Crystal record: BaPd2Al (Pmmn)

This crystal was modelled from SrPd2Al (Pmmn) by replacing Sr by Ba.

Method
Structure relaxed by r2SCAN in our DFT code. Relaxed separately: PBEsol (our DFT code) and the machine-learned potential PET-OMat-S.

Computing times, on virtual CPUs of a shared Intel Xeon server
Method | k-points | One run
r2SCAN (our DFT code) | 8×5×6 | 2.9 min on 1 CPU
PBEsol (our DFT code) | 8×5×6 | 2.2 min on 1 CPU
r2SCAN+rVV10 (VASP) | 8×5×6 | not given
HSE06 (our DFT code) | 7×4×5 | 2.3 min on 4 CPUs
HSE12s+SOC (our DFT code) | 7×4×5 | 6.8 min on 16 CPUs
PET-OMat-S | n/a | under 1 s on 1 CPU
One run is the wall time to compute the 8-atom cell from scratch, at fixed geometry with those k-points, plus any analysis of its bands, orbitals and charges, which differs between methods.

The resistivity is only the part that phonons cause in a perfect, ordered crystal, by the Boltzmann equation with harmonic phonons and no thermal expansion. In tests, half of 74 compounds measured 1.1 to 2 times r2SCAN's value, or 1.2 to 2.1 times PBEsol's, in part from their defects. A quarter measured more, carbides often several times as much, and a few about a third less than was computed. The mean over directions is the inverse of the mean conductivity, and is near a polycrystal's value.

Structure
{"space_group": "Pmmn (No. 59, origin choice 1)", "abc_angstrom": [4.33, 7.013, 6.297], "angles": [90, 90, 90], "sites": [["Al", "2b", 0.5, 0, 0.3908], ["Ba", "2a", 0, 0, 0.8605], ["Pd", "4e", 0, 0.1948, 0.374]]}

Properties
Property | Method and value
Formation energy (eV/atom) | r2SCAN gives −0.771, PBEsol gives −0.711, PET-OMat-S gives −0.715
Volume per atom (Å³) | r2SCAN gives 23.90, PBEsol gives 23.11, PET-OMat-S gives 24.55
Resistivity from phonons at 300 K (mean over directions), in μΩ cm | r2SCAN gives 16.0, PBEsol gives 16.0
Bulk modulus (GPa) | PBEsol gives 56, PET-OMat-S gives 46

It has no band gap in r2SCAN. It has none in HSE06 or HSE12s+SOC either.

Stability
At 0 K, r2SCAN finds no imaginary vibration in a supercell of 96 atoms.